Fe2Cu9Bi2Sb (Amm2)

The starting structure is that of Cu11Sb3 (Amm2), with the Cu on one of its sites replaced by Fe, and the Sb on one of its sites replaced by Bi.

VASP relaxed the atoms and the lattice in PBE, with PBE PAW potentials (Fe_pv, Cu, Sb, Bi), a 520 eV cutoff, Gaussian smearing of 0.1 eV and 6×5×2 k-points along the computed cell's own vectors. The spins are collinear and spin–orbit coupling is left out, so no moment has an orbital part. An atom's moment is the part within a sphere round it, so the atoms' moments needn't add up to the cell's. In a test, such moments on V to Ni lay typically 0.2 to 0.4 μB from measured ordered moments. In a test, a search of spin orders like the one below ended with antiparallel spins for three in four known antiferromagnets, and with parallel ones for seven in eight ferromagnets.

Computing times, on virtual CPUs of a shared server
Method | k-points | Work | Runs | Total CPU time
PBE (VASP) | 6×5×2 | 1 cell of 28 atoms, relaxed | 10 | 14 h
A total includes any relaxation, mostly from another method's geometry, and further runs for band edges, spin states, other properties or references, whose cells and meshes can differ.

The PBE formation energy is against the pure elements, each relaxed by the same method, and has no fitted corrections. In a test on known compounds, such values lay typically 0.05 eV per atom from measured enthalpies, and over 0.18 in one case of ten.

The crystal is orthorhombic (Amm2). Its 28-atom cell in POSCAR format:
Fe2Cu9Bi2Sb
1.0
-4.1836 0 0
0 0 -5.2893
0 -19.7728 0
Fe Cu Sb Bi
4 18 2 4
Direct
0.5 0.5965 0.2392
0.5 0.0965 0.2608
0.5 0.0965 0.7392
0.5 0.5965 0.7608
0 0.7923 0
0 0.3679 0.0667
0 0.8679 0.4333
0 0.333 0.2045
0 0.833 0.2955
0.5 0.6512 0.0641
0.5 0.1512 0.4359
0.5 0.2671 0.1383
0.5 0.7671 0.3617
0 0.2923 0.5
0 0.8679 0.5667
0 0.3679 0.9333
0 0.833 0.7045
0 0.333 0.7955
0.5 0.1512 0.5641
0.5 0.6512 0.9359
0.5 0.7671 0.6383
0.5 0.2671 0.8617
0.5 0.139 0
0.5 0.639 0.5
0 0.8386 0.1538
0 0.3386 0.3462
0 0.3386 0.6538
0 0.8386 0.8462

Spin moments in μB, in the same order of atoms:
PBE: 2.82 2.82 −2.82 −2.82 0.00 −0.01 −0.01 0.03 0.03 0.00 0.00 0.02 0.02 0.00 0.01 0.01 −0.03 −0.03 0.00 0.00 −0.02 −0.02 0.00 0.00 −0.04 −0.04 0.04 0.04

Net spin moment of the 28-atom cell: PBE gives 0.00 μB
Formation energy: PBE gives 0.207 eV/atom
Volume: PBE gives 15.63 Å³ per atom

In PBE the state given has antiparallel spins that cancel, and no gap or one of under 0.1 eV. Its spins started with sizes of 3 μB on Fe. The cell was doubled to hold this order. The crystal was first relaxed from a start with parallel spins, and two other patterns of signs were then tried at that geometry. The lower lay 3 meV per atom of Fe below the first state, so it was relaxed in its turn and is the one given. The first had parallel spins, with a net moment of 11.58 μB for this cell. So small a difference leaves the true order open. The relaxation kept the symmetry of the atoms and their starting spins. Any distortions of under 0.02 Å were then averaged out.

As the formation energy is positive, the crystal is unstable against its elements in this method.